Relaxed structures: LiC2HO2

A uniaxial stress strained LiC2HO2 along [100]. Positive strain is tensile. The atoms and the rest of the lattice relaxed, so that the only stress is the imposed one.

LiC2HO2 (P-1), -1.5% uniaxial strain along [100], relaxed in r2SCAN:
{"group": "P-1", "cell": {"a": 3.271, "b": 4.937, "c": 7.486, "alpha": 76.87, "beta": 86.95, "gamma": 79.19}, "sites": [["C", "2i", 0.3016, 0.0622, 0.7529], ["C", "2i", 0.4168, 0.1057, 0.9324], ["H", "2i", 0.3535, 0.3217, 0.9499], ["Li", "2i", 0.0494, 0.3229, 0.3786], ["O", "2i", 0.0992, 0.2728, 0.6449], ["O", "2i", 0.3993, 0.819, 0.7175]]}

LiC2HO2 (P-1), -1.5% uniaxial strain along [100], relaxed in PBEsol:
{"group": "P-1", "cell": {"a": 3.28, "b": 4.937, "c": 7.494, "alpha": 76.19, "beta": 86.52, "gamma": 79.32}, "sites": [["C", "2i", 0.304, 0.0599, 0.7532], ["C", "2i", 0.4234, 0.1061, 0.9302], ["H", "2i", 0.3743, 0.3263, 0.9432], ["Li", "2i", 0.0484, 0.3244, 0.377], ["O", "2i", 0.1007, 0.2708, 0.6438], ["O", "2i", 0.3987, 0.8146, 0.7205]]}

LiC2HO2 (P-1), +1.5% uniaxial strain along [100], relaxed in r2SCAN:
{"group": "P-1", "cell": {"a": 3.374, "b": 4.924, "c": 7.413, "alpha": 77.13, "beta": 86.48, "gamma": 78.52}, "sites": [["C", "2i", 0.2995, 0.0613, 0.7526], ["C", "2i", 0.4185, 0.106, 0.9321], ["H", "2i", 0.3601, 0.3235, 0.9494], ["Li", "2i", 0.0506, 0.3218, 0.3773], ["O", "2i", 0.0956, 0.2721, 0.6462], ["O", "2i", 0.3963, 0.8171, 0.7159]]}

LiC2HO2 (P-1), +1.5% uniaxial strain along [100], relaxed in PBEsol:
{"group": "P-1", "cell": {"a": 3.383, "b": 4.922, "c": 7.421, "alpha": 76.45, "beta": 86.05, "gamma": 78.72}, "sites": [["C", "2i", 0.301, 0.0591, 0.7531], ["C", "2i", 0.4226, 0.1062, 0.9304], ["H", "2i", 0.3736, 0.3274, 0.9439], ["Li", "2i", 0.0499, 0.3231, 0.3758], ["O", "2i", 0.0966, 0.27, 0.6452], ["O", "2i", 0.3958, 0.8129, 0.7188]]}

LiC2HO2 (P-1), +3% uniaxial strain along [100], relaxed in r2SCAN:
{"group": "P-1", "cell": {"a": 3.425, "b": 4.917, "c": 7.375, "alpha": 77.24, "beta": 86.22, "gamma": 78.2}, "sites": [["C", "2i", 0.2986, 0.0608, 0.7525], ["C", "2i", 0.4195, 0.1062, 0.9319], ["H", "2i", 0.3639, 0.3244, 0.9488], ["Li", "2i", 0.0512, 0.3213, 0.3766], ["O", "2i", 0.0941, 0.2716, 0.6469], ["O", "2i", 0.3948, 0.8161, 0.7151]]}

LiC2HO2 (P-1), +3% uniaxial strain along [100], relaxed in PBEsol:
{"group": "P-1", "cell": {"a": 3.434, "b": 4.914, "c": 7.386, "alpha": 76.56, "beta": 85.86, "gamma": 78.42}, "sites": [["C", "2i", 0.3003, 0.0585, 0.753], ["C", "2i", 0.4235, 0.1064, 0.9301], ["H", "2i", 0.377, 0.3283, 0.9433], ["Li", "2i", 0.0503, 0.3227, 0.3751], ["O", "2i", 0.0953, 0.2695, 0.6458], ["O", "2i", 0.3948, 0.8118, 0.7181]]}

LiC2HO2 (P-1), +3% uniaxial strain along [100], other dimensions held, relaxed in r2SCAN:
{"group": "P-1", "cell": {"a": 3.428, "b": 4.936, "c": 7.446, "alpha": 76.99, "beta": 86.57, "gamma": 78.48}, "sites": [["C", "2i", 0.3023, 0.0611, 0.7527], ["C", "2i", 0.4204, 0.1056, 0.9318], ["H", "2i", 0.3641, 0.323, 0.9479], ["Li", "2i", 0.0503, 0.321, 0.3773], ["O", "2i", 0.1007, 0.272, 0.6466], ["O", "2i", 0.3978, 0.8177, 0.7159]]}

LiC2HO2 (P-1), +3% uniaxial strain along [100], other dimensions held, relaxed in PBEsol:
{"group": "P-1", "cell": {"a": 3.437, "b": 4.934, "c": 7.455, "alpha": 76.35, "beta": 86.16, "gamma": 78.66}, "sites": [["C", "2i", 0.3041, 0.0591, 0.7532], ["C", "2i", 0.4251, 0.1059, 0.9299], ["H", "2i", 0.379, 0.3271, 0.9423], ["Li", "2i", 0.0492, 0.3222, 0.3759], ["O", "2i", 0.1022, 0.2701, 0.6456], ["O", "2i", 0.3973, 0.8136, 0.7188]]}
